Relaxed structures: ZnSe2

In ZnSe2, one Se atom in 16 was replaced by As or Br. All runs used one cell of 24 atoms, in which the atoms and the lattice relaxed.

Br substituting for Se in ZnSe2 (Pa-3), 1 in 16, spin-polarized, relaxed in PBEsol (VASP):
{"group": "R3", "cell": {"a": 8.82, "c": 21.864}, "sites": [["Br", "3a", 0, 0, 0.1883], ["Se", "3a", 0, 0, 0.3191], ["Se", "3a", 0, 0, 0.693], ["Se", "3a", 0, 0, 0.8019], ["Se", "9b", 0.0189, 0.7595, 0.0651], ["Se", "9b", 0.02, 0.759, 0.5654], ["Se", "9b", 0.091, 0.4073, 0.6002], ["Se", "9b", 0.0921, 0.4028, 0.1033], ["Zn", "3a", 0, 0, 0.5003], ["Zn", "3a", 0, 0, 0.9989], ["Zn", "9b", 0.0065, 0.5046, 0.0009], ["Zn", "9b", 0.0098, 0.5086, 0.4979]]}
